Crystal record: MgY2Zn3Cd (Cm)

This crystal was modelled from MgY2Zn4 (C2/m) by replacing 25% of the Zn by Cd in an ordered pattern.

r2SCAN: meta-GGA DFT, gave the structure
PBEsol: plane-wave DFT, relaxed for itself
PET-MAD-S 1.6: machine-learned potential, relaxed for itself

Computing times, on virtual CPUs of a shared AMD EPYC server
Method | k-points | One run
r2SCAN | 10×10×7 | 5.3 min on 1 CPU
PBEsol | 10×10×7 | 4.1 min on 1 CPU
PET-MAD-S 1.6 | n/a | under 1 s on 1 CPU
One run is the wall time to compute the 7-atom cell from scratch, at fixed geometry with those k-points, plus any analysis of its bands, orbitals and charges, which differs between methods.

The density of states is a broadened average over interpolated bands, and can be 20% or more from the value at the Fermi level itself.

Property | r2SCAN | PBEsol | PET-MAD-S 1.6
Formation energy (eV/atom) | −0.332 | −0.304 | −0.359
Volume per atom (Å³) | 20.99 | 20.39 | 20.91
Bulk modulus (GPa) | 66 | 68 | 61
Density of states within 0.4 eV of E_F (states/eV per atom) | 0.55 | 0.61 | n/a
Shear modulus (GPa) | 34 | 33 | 30
Debye temperature from elasticity (K) | 292 | 288 | 272

It has no band gap in r2SCAN.

At 0 K, PBEsol finds no imaginary vibration at the zone centre. Its r2SCAN energy of mixing from MgY2Zn4 and MgY2Cd4 in the C2/m structure is +25 meV/atom.

{"space_group": "Cm (No. 8)", "abc_angstrom": [10.368, 4.537, 6.561], "angles": [90, 107.84, 90], "sites": [["Mg", "2a", 0.9986, 0, 0.0091], ["Cd", "2a", 0.9004, 0, 0.5661], ["Zn", "2a", 0.1147, 0, 0.4312], ["Zn", "2a", 0.6492, 0, 0.2478], ["Zn", "2a", 0.3425, 0, 0.7561], ["Y", "2a", 0.6481, 0, 0.7618], ["Y", "2a", 0.3464, 0, 0.2279]]}